Relaxed structures: Hf2SnS4Se2

Biaxial strain was applied to Hf2SnS4Se2 in the (0001) plane. Positive strain is tensile. The atoms and the rest of the lattice relaxed, so that the only stress is the imposed one.

Hf2SnS4Se2 (P3m1), relaxed in rev-vdW-DF2 (VASP):
{"group": "P3m1", "cell": {"a": 3.684, "c": 17.917}, "sites": [["Hf", "1a", 0, 0, 0.3351], ["Hf", "1a", 0, 0, 0.6712], ["S", "1b", "1/3", "2/3", 0.4143], ["S", "1b", "1/3", "2/3", 0.749], ["S", "1c", "2/3", "1/3", 0.2556], ["S", "1c", "2/3", "1/3", 0.9119], ["Se", "1b", "1/3", "2/3", 0.0872], ["Se", "1c", "2/3", "1/3", 0.5804], ["Sn", "1a", 0, 0, 0.9952]]}

Hf2SnS4Se2 (P3m1), relaxed in LDA (GPAW):
{"group": "P3m1", "cell": {"a": 3.624, "c": 17.435}, "sites": [["Hf", "1a", 0, 0, 0.3351], ["Hf", "1a", 0, 0, 0.6712], ["S", "1b", "1/3", "2/3", 0.4161], ["S", "1b", "1/3", "2/3", 0.7508], ["S", "1c", "2/3", "1/3", 0.2537], ["S", "1c", "2/3", "1/3", 0.9108], ["Se", "1b", "1/3", "2/3", 0.0883], ["Se", "1c", "2/3", "1/3", 0.5787], ["Sn", "1a", 0, 0, 0.9953]]}

Hf2SnS4Se2 (P3m1), relaxed in r2SCAN+rVV10 (VASP):
{"group": "P3m1", "cell": {"a": 3.682, "c": 18.055}, "sites": [["Hf", "1a", 0, 0, 0.3348], ["Hf", "1a", 0, 0, 0.6712], ["S", "1b", "1/3", "2/3", 0.4128], ["S", "1b", "1/3", "2/3", 0.7478], ["S", "1c", "2/3", "1/3", 0.2567], ["S", "1c", "2/3", "1/3", 0.9143], ["Se", "1b", "1/3", "2/3", 0.0848], ["Se", "1c", "2/3", "1/3", 0.5822], ["Sn", "1a", 0, 0, 0.9954]]}

Hf2SnS4Se2 (P3m1), -0.75% biaxial strain in the (0001) plane, relaxed in r2SCAN+D3(BJ) (VASP):
{"group": "P3m1", "cell": {"a": 3.652, "c": 18.095}, "sites": [["Hf", "1a", 0, 0, 0.3348], ["Hf", "1a", 0, 0, 0.6712], ["S", "1b", "1/3", "2/3", 0.4131], ["S", "1b", "1/3", "2/3", 0.7482], ["S", "1c", "2/3", "1/3", 0.2563], ["S", "1c", "2/3", "1/3", 0.914], ["Se", "1b", "1/3", "2/3", 0.085], ["Se", "1c", "2/3", "1/3", 0.582], ["Sn", "1a", 0, 0, 0.9953]]}

Hf2SnS4Se2 (P3m1), -0.75% biaxial strain in the (0001) plane, relaxed in rev-vdW-DF2 (VASP):
{"group": "P3m1", "cell": {"a": 3.656, "c": 17.988}, "sites": [["Hf", "1a", 0, 0, 0.3352], ["Hf", "1a", 0, 0, 0.6711], ["S", "1b", "1/3", "2/3", 0.4148], ["S", "1b", "1/3", "2/3", 0.7493], ["S", "1c", "2/3", "1/3", 0.2553], ["S", "1c", "2/3", "1/3", 0.9118], ["Se", "1b", "1/3", "2/3", 0.0873], ["Se", "1c", "2/3", "1/3", 0.58], ["Sn", "1a", 0, 0, 0.9952]]}

Hf2SnS4Se2 (P3m1), -0.75% biaxial strain in the (0001) plane, relaxed in LDA (GPAW):
{"group": "P3m1", "cell": {"a": 3.597, "c": 17.496}, "sites": [["Hf", "1a", 0, 0, 0.3352], ["Hf", "1a", 0, 0, 0.671], ["S", "1b", "1/3", "2/3", 0.4167], ["S", "1b", "1/3", "2/3", 0.7511], ["S", "1c", "2/3", "1/3", 0.2534], ["S", "1c", "2/3", "1/3", 0.9106], ["Se", "1b", "1/3", "2/3", 0.0885], ["Se", "1c", "2/3", "1/3", 0.5782], ["Sn", "1a", 0, 0, 0.9953]]}

Hf2SnS4Se2 (P3m1), -0.75% biaxial strain in the (0001) plane, relaxed in r2SCAN+rVV10 (VASP):
{"group": "P3m1", "cell": {"a": 3.655, "c": 18.127}, "sites": [["Hf", "1a", 0, 0, 0.3349], ["Hf", "1a", 0, 0, 0.6711], ["S", "1b", "1/3", "2/3", 0.4132], ["S", "1b", "1/3", "2/3", 0.7481], ["S", "1c", "2/3", "1/3", 0.2563], ["S", "1c", "2/3", "1/3", 0.9141], ["Se", "1b", "1/3", "2/3", 0.085], ["Se", "1c", "2/3", "1/3", 0.5819], ["Sn", "1a", 0, 0, 0.9954]]}

Hf2SnS4Se2 (P3m1), +0.75% biaxial strain in the (0001) plane, relaxed in r2SCAN+D3(BJ) (VASP):
{"group": "P3m1", "cell": {"a": 3.708, "c": 17.956}, "sites": [["Hf", "1a", 0, 0, 0.3348], ["Hf", "1a", 0, 0, 0.6714], ["S", "1b", "1/3", "2/3", 0.4122], ["S", "1b", "1/3", "2/3", 0.7475], ["S", "1c", "2/3", "1/3", 0.257], ["S", "1c", "2/3", "1/3", 0.9144], ["Se", "1b", "1/3", "2/3", 0.0847], ["Se", "1c", "2/3", "1/3", 0.5827], ["Sn", "1a", 0, 0, 0.9954]]}

Hf2SnS4Se2 (P3m1), +0.75% biaxial strain in the (0001) plane, relaxed in rev-vdW-DF2 (VASP):
{"group": "P3m1", "cell": {"a": 3.712, "c": 17.844}, "sites": [["Hf", "1a", 0, 0, 0.3351], ["Hf", "1a", 0, 0, 0.6713], ["S", "1b", "1/3", "2/3", 0.4139], ["S", "1b", "1/3", "2/3", 0.7486], ["S", "1c", "2/3", "1/3", 0.256], ["S", "1c", "2/3", "1/3", 0.9121], ["Se", "1b", "1/3", "2/3", 0.087], ["Se", "1c", "2/3", "1/3", 0.5807], ["Sn", "1a", 0, 0, 0.9952]]}

Hf2SnS4Se2 (P3m1), +0.75% biaxial strain in the (0001) plane, relaxed in LDA (GPAW):
{"group": "P3m1", "cell": {"a": 3.651, "c": 17.362}, "sites": [["Hf", "1a", 0, 0, 0.335], ["Hf", "1a", 0, 0, 0.6713], ["S", "1b", "1/3", "2/3", 0.4157], ["S", "1b", "1/3", "2/3", 0.7504], ["S", "1c", "2/3", "1/3", 0.2541], ["S", "1c", "2/3", "1/3", 0.911], ["Se", "1b", "1/3", "2/3", 0.0881], ["Se", "1c", "2/3", "1/3", 0.5791], ["Sn", "1a", 0, 0, 0.9953]]}

Hf2SnS4Se2 (P3m1), +0.75% biaxial strain in the (0001) plane, relaxed in r2SCAN+rVV10 (VASP):
{"group": "P3m1", "cell": {"a": 3.71, "c": 17.979}, "sites": [["Hf", "1a", 0, 0, 0.3348], ["Hf", "1a", 0, 0, 0.6713], ["S", "1b", "1/3", "2/3", 0.4123], ["S", "1b", "1/3", "2/3", 0.7475], ["S", "1c", "2/3", "1/3", 0.257], ["S", "1c", "2/3", "1/3", 0.9144], ["Se", "1b", "1/3", "2/3", 0.0846], ["Se", "1c", "2/3", "1/3", 0.5826], ["Sn", "1a", 0, 0, 0.9954]]}

Hf2SnS4Se2 (P3m1), +1.5% biaxial strain in the (0001) plane, relaxed in r2SCAN+D3(BJ) (VASP):
{"group": "P3m1", "cell": {"a": 3.735, "c": 17.882}, "sites": [["Hf", "1a", 0, 0, 0.3347], ["Hf", "1a", 0, 0, 0.6714], ["S", "1b", "1/3", "2/3", 0.4118], ["S", "1b", "1/3", "2/3", 0.7472], ["S", "1c", "2/3", "1/3", 0.2574], ["S", "1c", "2/3", "1/3", 0.9146], ["Se", "1b", "1/3", "2/3", 0.0846], ["Se", "1c", "2/3", "1/3", 0.583], ["Sn", "1a", 0, 0, 0.9954]]}

Hf2SnS4Se2 (P3m1), +1.5% biaxial strain in the (0001) plane, relaxed in rev-vdW-DF2 (VASP):
{"group": "P3m1", "cell": {"a": 3.739, "c": 17.769}, "sites": [["Hf", "1a", 0, 0, 0.335], ["Hf", "1a", 0, 0, 0.6714], ["S", "1b", "1/3", "2/3", 0.4134], ["S", "1b", "1/3", "2/3", 0.7483], ["S", "1c", "2/3", "1/3", 0.2564], ["S", "1c", "2/3", "1/3", 0.9122], ["Se", "1b", "1/3", "2/3", 0.0869], ["Se", "1c", "2/3", "1/3", 0.5811], ["Sn", "1a", 0, 0, 0.9952]]}

Hf2SnS4Se2 (P3m1), +1.5% biaxial strain in the (0001) plane, relaxed in LDA (GPAW):
{"group": "P3m1", "cell": {"a": 3.679, "c": 17.292}, "sites": [["Hf", "1a", 0, 0, 0.3349], ["Hf", "1a", 0, 0, 0.6715], ["S", "1b", "1/3", "2/3", 0.4151], ["S", "1b", "1/3", "2/3", 0.7501], ["S", "1c", "2/3", "1/3", 0.2544], ["S", "1c", "2/3", "1/3", 0.9112], ["Se", "1b", "1/3", "2/3", 0.0879], ["Se", "1c", "2/3", "1/3", 0.5796], ["Sn", "1a", 0, 0, 0.9953]]}

Hf2SnS4Se2 (P3m1), +1.5% biaxial strain in the (0001) plane, relaxed in r2SCAN+rVV10 (VASP):
{"group": "P3m1", "cell": {"a": 3.738, "c": 17.902}, "sites": [["Hf", "1a", 0, 0, 0.3348], ["Hf", "1a", 0, 0, 0.6714], ["S", "1b", "1/3", "2/3", 0.4119], ["S", "1b", "1/3", "2/3", 0.7472], ["S", "1c", "2/3", "1/3", 0.2574], ["S", "1c", "2/3", "1/3", 0.9146], ["Se", "1b", "1/3", "2/3", 0.0845], ["Se", "1c", "2/3", "1/3", 0.5829], ["Sn", "1a", 0, 0, 0.9954]]}

Hf2SnS4Se2 (P3m1), +1.5% biaxial strain in the (0001) plane, other dimensions held, relaxed in r2SCAN+D3(BJ) (VASP):
{"group": "P3m1", "cell": {"a": 3.735, "c": 18.025}, "sites": [["Hf", "1a", 0, 0, 0.3348], ["Hf", "1a", 0, 0, 0.6713], ["S", "1b", "1/3", "2/3", 0.4113], ["S", "1b", "1/3", "2/3", 0.7465], ["S", "1c", "2/3", "1/3", 0.258], ["S", "1c", "2/3", "1/3", 0.9152], ["Se", "1b", "1/3", "2/3", 0.0839], ["Se", "1c", "2/3", "1/3", 0.5835], ["Sn", "1a", 0, 0, 0.9954]]}

Hf2SnS4Se2 (P3m1), +1.5% biaxial strain in the (0001) plane, other dimensions held, relaxed in rev-vdW-DF2 (VASP):
{"group": "P3m1", "cell": {"a": 3.739, "c": 17.917}, "sites": [["Hf", "1a", 0, 0, 0.3352], ["Hf", "1a", 0, 0, 0.6713], ["S", "1b", "1/3", "2/3", 0.4129], ["S", "1b", "1/3", "2/3", 0.7476], ["S", "1c", "2/3", "1/3", 0.257], ["S", "1c", "2/3", "1/3", 0.9129], ["Se", "1b", "1/3", "2/3", 0.0862], ["Se", "1c", "2/3", "1/3", 0.5817], ["Sn", "1a", 0, 0, 0.9952]]}

Hf2SnS4Se2 (P3m1), +1.5% biaxial strain in the (0001) plane, other dimensions held, relaxed in LDA (GPAW):
{"group": "P3m1", "cell": {"a": 3.679, "c": 17.431}, "sites": [["Hf", "1a", 0, 0, 0.335], ["Hf", "1a", 0, 0, 0.6714], ["S", "1b", "1/3", "2/3", 0.4146], ["S", "1b", "1/3", "2/3", 0.7494], ["S", "1c", "2/3", "1/3", 0.2551], ["S", "1c", "2/3", "1/3", 0.9118], ["Se", "1b", "1/3", "2/3", 0.0873], ["Se", "1c", "2/3", "1/3", 0.5801], ["Sn", "1a", 0, 0, 0.9953]]}

Hf2SnS4Se2 (P3m1), +1.5% biaxial strain in the (0001) plane, other dimensions held, relaxed in r2SCAN+rVV10 (VASP):
{"group": "P3m1", "cell": {"a": 3.738, "c": 18.055}, "sites": [["Hf", "1a", 0, 0, 0.3348], ["Hf", "1a", 0, 0, 0.6716], ["S", "1b", "1/3", "2/3", 0.4114], ["S", "1b", "1/3", "2/3", 0.7468], ["S", "1c", "2/3", "1/3", 0.258], ["S", "1c", "2/3", "1/3", 0.915], ["Se", "1b", "1/3", "2/3", 0.0836], ["Se", "1c", "2/3", "1/3", 0.5838], ["Sn", "1a", 0, 0, 0.9952]]}
